Relaxed structures: Cs2BaI4

Films of Cs2BaI4 were cut with (001), (010) or (100) faces. Each has the bulk's composition, and bare surfaces. Indices refer to the conventional cell of the ordered crystal (C2/m). The in-plane lattice was held at the bulk's, and all atoms relaxed.

Cs2BaI4 (C2/m), relaxed in PBEsol (GPAW):
{"group": "C2/m", "cell": {"a": 14.869, "b": 5.083, "c": 10.308, "beta": 115.32}, "sites": [["Ba", "2a", 0, 0, 0], ["Cs", "4i", 0.152, 0.5, 0.6699], ["I", "4i", 0.066, 0, 0.3572], ["I", "4i", 0.1666, 0.5, 0.0642]]}

Cs2BaI4 (C2/m), relaxed in HSE06 (our DFT code):
{"group": "C2/m", "cell": {"a": 16.075, "b": 5.103, "c": 10.554, "beta": 117.44}, "sites": [["Ba", "2a", 0, 0, 0], ["Cs", "4i", 0.1484, 0.5, 0.675], ["I", "4i", 0.0586, 0, 0.3544], ["I", "4i", 0.1603, 0.5, 0.0643]]}

The (001) surface of Cs2BaI4 (C2/m), 9.3 Å film, relaxed in r2SCAN (our DFT code):
7
Lattice="5.1491 0 0 -2.5746 7.6868 0 0 0 19.6318" pbc="T T F"
I 0 3.67 6.53
Cs 2.575 0.934 6.843
I 2.575 6.776 9.097
Ba 0 4.556 9.816
I 2.575 2.336 10.535
Cs 0 0.491 12.789
I 0 5.442 13.102

The (001) surface of Cs2BaI4 (C2/m), 9.3 Å film, relaxed in PBEsol (GPAW):
7
Lattice="5.0839 0 0 -2.5419 7.4319 0 0 0 19.6318" pbc="T T F"
I 0 3.582 6.551
Cs 2.542 0.908 6.871
I 2.542 6.591 9.115
Ba 0 4.405 9.816
I 2.542 2.219 10.517
Cs 0 0.47 12.761
I 0 5.228 13.081

The (001) surface of Cs2BaI4 (C2/m), 9.3 Å film, relaxed in HSE06 (our DFT code):
7
Lattice="5.0721 0 0 -2.5361 8.3476 0 0 0 19.6318" pbc="T T F"
I 0 3.777 6.641
Cs 2.536 1.105 7.043
I 2.536 7.212 9.007
Ba 0 4.948 9.816
I 2.536 2.684 10.625
Cs 0 0.443 12.589
I 0 6.118 12.991

The (010) surface of Cs2BaI4 (C2/m), 10.1 Å film, relaxed in r2SCAN (our DFT code):
28
Lattice="14.2906 0.143 0 -2.8524 10.1294 0 0 0 20.6085" pbc="T T F"
I 2.239 1.518 6.286
I 9.199 8.754 6.286
I 7.686 2.531 6.405
I 3.753 7.741 6.405
Cs 0.989 5.009 6.926
Cs 10.45 5.263 6.926
Ba 5.719 5.136 7.042
Ba 0 0 8.355
Cs 4.966 0.338 8.687
Cs 6.472 9.934 8.687
I 12.616 3.073 9.054
I -1.178 7.199 9.054
I 3.725 4.17 9.485
I 7.713 6.102 9.485
I 1.994 0.966 11.124
I 9.444 9.306 11.124
I 7.394 2.206 11.554
I 4.044 8.067 11.554
Cs 0.753 4.798 11.922
Cs 10.685 5.474 11.922
Ba 5.719 5.136 12.253
Ba 0 0 13.566
Cs 4.731 0.127 13.682
Cs 6.708 10.145 13.682
I 12.324 2.748 14.203
I -0.886 7.524 14.203
I 3.48 3.618 14.322
I 7.958 6.655 14.322

The (010) surface of Cs2BaI4 (C2/m), 10.1 Å film, relaxed in PBEsol (GPAW):
28
Lattice="14.0069 -0.0103 0 -2.9021 9.8903 0 0 0 20.6085" pbc="T T F"
I 2.244 1.541 6.34
I 8.861 8.339 6.34
I 7.484 2.337 6.457
I 3.621 7.543 6.457
Cs 0.927 4.916 7.01
Cs 10.177 4.964 7.01
Ba 5.552 4.94 7.071
Ba 0 0 8.341
Cs 4.864 0.287 8.708
Cs 6.241 9.593 8.708
I 12.358 2.864 9.089
I -1.253 7.016 9.089
I 3.599 4.037 9.522
I 7.506 5.843 9.522
I 1.954 0.903 11.086
I 9.151 8.977 11.086
I 7.202 2.066 11.519
I 3.903 7.814 11.519
Cs 0.689 4.653 11.901
Cs 10.416 5.227 11.901
Ba 5.552 4.94 12.267
Ba 0 0 13.538
Cs 4.625 0.024 13.598
Cs 6.48 9.856 13.598
I 12.075 2.593 14.152
I -0.971 7.287 14.152
I 3.309 3.399 14.268
I 7.796 6.481 14.268

The (010) surface of Cs2BaI4 (C2/m), 10.1 Å film, relaxed in HSE06 (our DFT code):
28
Lattice="14.7681 0.9089 0 -2.4067 10.3147 0 0 0 20.6085" pbc="T T F"
I 2.248 1.55 6.345
I 10.114 9.674 6.345
I 8.197 3.172 6.375
I 4.165 8.052 6.375
Cs 1.312 5.142 7.017
Cs 11.05 6.082 7.017
Ba 6.181 5.612 7.293
Ba 0 0 8.333
Cs 5.151 0.65 8.595
Cs 7.211 10.574 8.595
I 13.316 3.942 9.112
I -0.954 7.282 9.112
I 4.09 4.48 9.573
I 8.271 6.743 9.573
I 2.09 1.131 11.036
I 10.271 10.092 11.036
I 7.633 2.579 11.497
I 4.728 8.645 11.497
Cs 1.03 4.962 12.013
Cs 11.331 6.262 12.013
Ba 6.181 5.612 12.276
Ba 0 0 13.316
Cs 4.869 0.47 13.591
Cs 7.493 10.754 13.591
I 12.752 3.349 14.234
I -0.391 7.875 14.234
I 3.933 4.062 14.264
I 8.429 7.162 14.264

The (100) surface of Cs2BaI4 (C2/m), 13.4 Å film, relaxed in r2SCAN (our DFT code):
14
Lattice="10.5229 0 0 0 5.1491 0 0 0 24.1718" pbc="T T F"
I 2.404 0 6.172
Cs 9.263 0 7.05
I 6.629 2.575 8.015
Ba 3.227 2.575 8.33
I 0.017 2.575 9.698
I 3.711 0 10.642
Cs 7.637 0 11.036
Cs 2.115 2.575 13.136
I 6.042 2.575 13.529
I 9.735 0 14.474
Ba 6.525 0 15.842
I 3.124 0 16.157
Cs 0.49 2.575 17.122
I 7.348 2.575 17.999

The (100) surface of Cs2BaI4 (C2/m), 13.4 Å film, relaxed in PBEsol (GPAW):
14
Lattice="10.3073 0 0 0 5.0839 0 0 0 24.1718" pbc="T T F"
I 2.329 0 6.239
Cs 9.065 0 7.168
I 6.518 2.542 8.141
Ba 3.154 2.542 8.368
I 0.006 2.542 9.75
I 3.637 0 10.655
Cs 7.473 0 11.082
Cs 2.08 2.542 13.09
I 5.916 2.542 13.516
I 9.547 0 14.421
Ba 6.399 0 15.804
I 3.035 0 16.031
Cs 0.487 2.542 17.003
I 7.224 2.542 17.933

The (100) surface of Cs2BaI4 (C2/m), 13.4 Å film, relaxed in HSE06 (our DFT code):
14
Lattice="10.5705 0 0 0 5.0721 0 0 0 24.1718" pbc="T T F"
I 2.396 0 6.097
Cs 9.307 0 6.982
I 6.656 2.536 7.96
Ba 3.248 2.536 8.267
I 0.032 2.536 9.635
I 3.736 0 10.598
Cs 7.67 0 11.044
Cs 2.126 2.536 13.127
I 6.06 2.536 13.574
I 9.765 0 14.537
Ba 6.549 0 15.905
I 3.141 0 16.212
Cs 0.49 2.536 17.19
I 7.401 2.536 18.075
